Relaxed structures: MnBi

Films of MnBi with (11-20) faces were cut to different thicknesses. Each has the bulk's composition, and bare surfaces. The in-plane lattice was held at the bulk's, and all atoms relaxed.

MnBi (P63/mmc), spin-polarized, relaxed in PBEsol (Quantum ESPRESSO):
{"group": "P6_3/mmc", "cell": {"a": 4.233, "c": 5.657}, "sites": [["Bi", "2c", "1/3", "2/3", 0.25], ["Mn", "2a", 0, 0, 0]]}

MnBi (P63/mmc), spin-polarized, relaxed in WC (SIESTA):
{"group": "P6_3/mmc", "cell": {"a": 4.261, "c": 5.716}, "sites": [["Bi", "2c", "1/3", "2/3", 0.25], ["Mn", "2a", 0, 0, 0]]}

The (11-20) surface of MnBi (P63/mmc), 4.2 Å film, spin-polarized, relaxed in PBEsol (Quantum ESPRESSO):
8
Lattice="5.6572 0 0 0 7.3314 0 0 0 15.1092" pbc="T T F"
Bi 4.243 1.833 6.133
Bi 1.414 5.498 6.133
Mn 0 0 7.554
Mn 2.829 0 7.554
Mn 0 3.666 7.555
Mn 2.829 3.666 7.555
Bi 1.414 1.833 8.977
Bi 4.243 5.499 8.977

The (11-20) surface of MnBi (P63/mmc), 4.2 Å film, spin-polarized, relaxed in WC (SIESTA):
8
Lattice="5.7159 0 0 0 7.3799 0 0 0 15.1092" pbc="T T F"
Bi 4.287 1.845 6.09
Bi 1.429 5.535 6.09
Mn 0 0 7.555
Mn 2.858 0 7.555
Mn 0 3.69 7.554
Mn 2.858 3.69 7.554
Bi 1.429 1.845 9.02
Bi 4.287 5.535 9.02

The (11-20) surface of MnBi (P63/mmc), 6.3 Å film, spin-polarized, relaxed in PBEsol (Quantum ESPRESSO):
12
Lattice="5.6572 0 0 0 7.3314 0 0 0 17.2184" pbc="T T F"
Bi 4.243 1.211 6.481
Bi 1.414 6.12 6.481
Mn 0 3.666 6.597
Mn 2.829 3.666 6.597
Mn 0 0 8.609
Mn 2.829 0 8.609
Bi 1.414 2.353 8.609
Bi 4.243 4.978 8.609
Mn 0 3.666 10.621
Mn 2.829 3.666 10.621
Bi 4.243 1.211 10.738
Bi 1.414 6.12 10.738

The (11-20) surface of MnBi (P63/mmc), 6.3 Å film, spin-polarized, relaxed in WC (SIESTA):
12
Lattice="5.7159 0 0 0 7.3799 0 0 0 17.2184" pbc="T T F"
Bi 4.287 1.214 6.439
Bi 1.429 6.166 6.439
Mn 0 3.69 6.586
Mn 2.858 3.69 6.586
Mn 0 0 8.609
Mn 2.858 0 8.609
Bi 1.429 2.373 8.609
Bi 4.287 5.007 8.609
Mn 0 3.69 10.632
Mn 2.858 3.69 10.632
Bi 4.287 1.214 10.779
Bi 1.429 6.166 10.779

The (11-20) surface of MnBi (P63/mmc), 8.4 Å film, spin-polarized, relaxed in PBEsol (Quantum ESPRESSO):
16
Lattice="5.6572 0 0 0 7.3314 0 0 0 19.3277" pbc="T T F"
Bi 4.243 1.29 6.406
Bi 1.414 6.041 6.406
Mn 0 3.666 6.723
Mn 2.829 3.666 6.723
Mn 0 0 8.429
Mn 2.829 0 8.429
Bi 1.414 2.405 8.762
Bi 4.243 4.927 8.762
Bi 4.243 1.261 10.566
Bi 1.414 6.07 10.566
Mn 0 3.666 10.898
Mn 2.829 3.666 10.898
Mn 0 0 12.604
Mn 2.829 0 12.604
Bi 1.414 2.376 12.922
Bi 4.243 4.956 12.922

The (11-20) surface of MnBi (P63/mmc), 8.4 Å film, spin-polarized, relaxed in WC (SIESTA):
16
Lattice="5.7159 0 0 0 7.3799 0 0 0 19.3277" pbc="T T F"
Bi 4.287 1.303 6.334
Bi 1.429 6.076 6.334
Mn 0 3.69 6.745
Mn 2.858 3.69 6.745
Mn 0 0 8.384
Mn 2.858 0 8.384
Bi 1.429 2.415 8.779
Bi 4.287 4.965 8.779
Bi 4.287 1.275 10.548
Bi 1.429 6.105 10.548
Mn 0 3.69 10.944
Mn 2.858 3.69 10.944
Mn 0 0 12.583
Mn 2.858 0 12.583
Bi 1.429 2.386 12.994
Bi 4.287 4.993 12.994
